Relaxed structures: SiGe

Films of SiGe with (110) faces were cut to different thicknesses. Hydrogen caps every broken bond. The in-plane lattice was held at the bulk's, and all atoms relaxed.

The (110) surface of SiGe (F-43m), 3.9 Å film, hydrogen-capped, relaxed in PBEsol (Quantum ESPRESSO):
8
Lattice="5.538 0 0 0 3.916 0 0 0 17.5055" pbc="T T F"
H 0.493 0 6.542
H 3.621 1.958 6.571
Ge 1.395 0 7.801
Si 2.747 1.958 7.797
Si 5.516 0 9.709
Ge 4.164 1.958 9.705
H 0.852 0 10.935
H 3.262 1.958 10.963

The (110) surface of SiGe (F-43m), 7.8 Å film, hydrogen-capped, relaxed in PBEsol (Quantum ESPRESSO):
12
Lattice="5.538 0 0 0 3.916 0 0 0 21.4216" pbc="T T F"
H 0.492 0 6.544
H 3.625 1.958 6.573
Ge 1.395 0 7.805
Si 2.751 1.958 7.802
Si 5.533 0 9.737
Ge 4.15 1.958 9.736
Ge 1.381 0 11.686
Si 2.764 1.958 11.685
Si 5.52 0 13.62
Ge 4.164 1.958 13.617
H 0.856 0 14.849
H 3.261 1.958 14.878

The (110) surface of SiGe (F-43m), 11.7 Å film, hydrogen-capped, relaxed in PBEsol (Quantum ESPRESSO):
16
Lattice="5.538 0 0 0 3.916 0 0 0 25.3377" pbc="T T F"
H 0.494 0 6.544
H 3.625 1.958 6.574
Ge 1.396 0 7.806
Si 2.752 1.958 7.803
Si 5.534 0 9.739
Ge 4.151 1.958 9.739
Ge 1.382 0 11.692
Si 2.766 1.958 11.691
Si 5.535 0 13.647
Ge 4.151 1.958 13.646
Ge 1.382 0 15.599
Si 2.765 1.958 15.599
Si 5.521 0 17.535
Ge 4.165 1.958 17.532
H 0.856 0 18.764
H 3.263 1.958 18.793

The (110) surface of SiGe (F-43m), 15.7 Å film, hydrogen-capped, relaxed in PBEsol (Quantum ESPRESSO):
20
Lattice="5.538 0 0 0 3.916 0 0 0 29.2539" pbc="T T F"
H 0.495 0 6.546
H 3.626 1.958 6.575
Ge 1.397 0 7.808
Si 2.753 1.958 7.805
Si 5.534 0 9.74
Ge 4.152 1.958 9.741
Ge 1.382 0 11.694
Si 2.766 1.958 11.693
Si 5.535 0 13.649
Ge 4.151 1.958 13.649
Ge 1.382 0 15.605
Si 2.766 1.958 15.605
Si 5.535 0 17.561
Ge 4.151 1.958 17.56
Ge 1.383 0 19.513
Si 2.765 1.958 19.513
Si 5.522 0 21.449
Ge 4.166 1.958 21.446
H 0.857 0 22.679
H 3.264 1.958 22.707
